Mn5Co3PtNi (P4mm)

Mn5Co3PtNi was built from Fe5Co3PtNi (P4mm; itself made from CoFe by substitution) by replacing Fe by Mn.

How was it computed?
The geometry is from PBEsol (VASP, 500 eV cutoff) under symmetry constraints. Single-point runs followed with all-electron LDA (VWN) (FLEUR). Values from the machine-learned potential MACE-MPA-0 follow a separate relaxation.

Computing times, on virtual CPUs of a shared Intel Xeon server
Method | k-points | One run
PBEsol (VASP) | 11×11×2 | not given
LDA (VWN) (FLEUR) | 11×11×2 | 17 min on 8 CPUs
MACE-MPA-0 | n/a | under 1 s on 1 CPU
One run is the wall time to compute the 10-atom cell from scratch, at fixed geometry with those k-points, plus any analysis of its bands, orbitals and charges, which differs between methods.

The formation energy's elemental references include antiferromagnetic fcc Mn. The density of states is a broadened average over interpolated bands, and can be 20% or more from the value at the Fermi level itself. The spins were started parallel, and another order may lie lower.

Where are the atoms?
The crystal is tetragonal (P4mm). Its primitive cell in extended XYZ format, in Å:
10
Lattice="2.0348 0 2.0348 2.0348 0 -2.0348 0 14.4505 0" pbc="T T T"
Mn 0 0.036 0
Mn 0 2.786 0
Mn 0 5.547 0
Mn 0 8.882 0
Mn 0 11.651 0
Co 2.035 1.412 0
Co 2.035 4.173 0
Co 2.035 10.257 0
Ni 2.035 13.069 0
Pt 2.035 7.213 0

What is known of its stability?
At 0 K, MACE-MPA-0 finds no imaginary vibration in a supercell of 40 atoms.

What does the calculation predict?
Property | PBEsol | MACE-MPA-0 | LDA (VWN)
Formation energy (eV/atom) | −0.015 | −0.117 | n/a
Spin moment per atom (μB) | 2.15 | n/a | 2.11
Volume per atom (Å³) | 11.97 | 12.72 | n/a
Bulk modulus (GPa) | n/a | 174 | n/a
Density of states at E_F (states/eV per atom) | 0.76 | n/a | 0.89

It has no band gap in PBEsol, and the states at the Fermi level are mainly Mn d and Co d.